Cubic PtNiAl2 from first principles

This crystal was modelled from PtNiAl2 (Fm-3m) by rearranging the Ni and Pt atoms into a pattern of space group Pm-3m.

Method
Structure relaxed by r2SCAN in the program VASP. Also run on that structure: the hybrid HSE06 (VASP). Relaxed separately: the machine-learned potential PET-OMat-S.

Computing times, on virtual CPUs of a shared Intel Xeon server
Method | k-points | One run
r2SCAN (VASP) | 5×5×5 | not given
r2SCAN (GPAW) | 5×5×5 | 2.9 min on 6 CPUs
MN15-L (VASP) | 5×5×5 | not given
revTPSS (VASP) | 5×5×5 | not given
HSE06 (VASP) | 6×6×6 | not given
PET-OMat-S | n/a | under 1 s on 1 CPU
One run is the wall time to compute the 16-atom cell from scratch, at fixed geometry with those k-points, plus any analysis of its bands, orbitals and charges, which differs between methods. HSE06 (VASP) takes its exact exchange from every second k-point along each axis.

The properties listed below are for a state with no moment on Ni. HSE06 tends to make a metal's bands too wide and its moments too large, so a GGA is often nearer to measurement. The density of states is a broadened average over interpolated bands, and can be 20% or more from the value at the Fermi level itself. The k-mesh alone can make changes of about 3% in the density of states, so its trend here is hardly resolved.

Properties
Property | r2SCAN | HSE06 | PET-OMat-S
Formation energy (eV/atom) | −0.853 | n/a | −0.800
Volume per atom (Å³) | 13.08 | n/a | 13.40
Bulk modulus (GPa) | n/a | n/a | 170
Density of states within 0.4 eV of E_F (states/eV per atom) | 0.40 | 0.28 | n/a

It has no band gap in r2SCAN, and the states at the Fermi level are mainly Ni d and Pt d. It has none in HSE06 either.

Stability
At 0 K, PBEsol in the program VASP finds no imaginary vibration at the zone centre. In r2SCAN another ordering, of space group Fm-3m, lies 21 meV/atom lower.

Structure
{"space_group": "Pm-3m (No. 221)", "abc_angstrom": [5.938, 5.938, 5.938], "angles": [90, 90, 90], "sites": [["Al", "8g", 0.2403, 0.2403, 0.2403], ["Ni", "3d", 0, 0, 0.5], ["Pt", "1b", 0.5, 0.5, 0.5], ["Pt", "3c", 0, 0.5, 0.5], ["Ni", "1a", 0, 0, 0]]}